Crystal record: Hg2Zn3CdSe6 (P1)

This crystal was modelled from HgZn2Se3 (Cc) by replacing 25% of the Zn by Cd in an ordered pattern.

HSE06: hybrid DFT (our DFT code), gave the structure
r2SCAN: meta-GGA DFT (our DFT code), relaxed for itself
r2SCAN+SOC: meta-GGA DFT (our DFT code), at the HSE06 geometry

Computing times, on virtual CPUs of a shared AMD EPYC server
Method | k-points | One run
HSE06 (our DFT code) | 2×2×2 | 94 s on 1 CPU
r2SCAN (our DFT code) | 4×4×4 | 3.8 min on 1 CPU
r2SCAN+SOC (our DFT code) | 4×4×4 | 3.6 min on 4 CPUs
DD-r2SCANH (our DFT code) | 3×3×2 | 1.9 min on 2 CPUs
One run is the wall time to compute the 12-atom cell from scratch, at fixed geometry with those k-points, plus any analysis of its bands, orbitals and charges, which differs between methods. One run of DD-r2SCANH (our DFT code) leaves out the run for its permittivity. Semilocal runs correct the energies, forces and stresses of HSE06 (our DFT code) for a coarse k-mesh, and a single run's time leaves them out.

The HSE06 k-mesh is coarse, which can put its gap about 0.05 eV off.

The crystal is triclinic (P1). Its primitive cell in extended XYZ format, in Å:
12
Lattice="3.6314 -6.2869 -0.0179 3.6311 6.2867 -0.0164 -2.4159 0.0009 6.8558" pbc="T T T"
Cd 3.651 -1.038 0.007
Zn 2.431 1.086 3.42
Zn 2.431 -3.134 3.427
Zn 3.635 3.101 -0.001
Se 3.499 -1.028 2.649
Se 2.368 1.148 5.897
Se 2.554 -3.117 5.911
Se 3.72 3.013 2.501
Se 0.058 1.155 2.68
Se -1.271 -1.165 6.079
Hg 3.629 -5.199 0.007
Hg 2.437 5.183 3.406

Zn has 4 Se at 2.45 to 2.52 Å; Cd has 4 Se at 2.63 to 2.65 Å; Hg has 4 Se at 2.65 to 2.69 Å.

At 0 K, HSE06 finds no imaginary vibration at the zone centre. Its HSE06 energy of mixing from HgZn2Se3 and HgCd2Se3 in the Cc structure is +5 meV/atom.

Property | HSE06 | r2SCAN | r2SCAN+SOC
Band gap (eV) | 1.21 | 0.70 | 0.58
Formation energy (eV/atom) | −0.660 | −0.623 | n/a
Volume per atom (Å³) | 26.04 | 25.78 | n/a
Harmonic-mean electron mass (m_e) | n/a | 0.068 | n/a
Harmonic-mean hole mass (m_e) | n/a | 0.18 | n/a

In HSE06 the gap is direct. LDA in the program GPAW disagrees on the band gap, giving 0.05 eV. PBEsol in our DFT code disagrees on the band gap, giving 0.21 eV.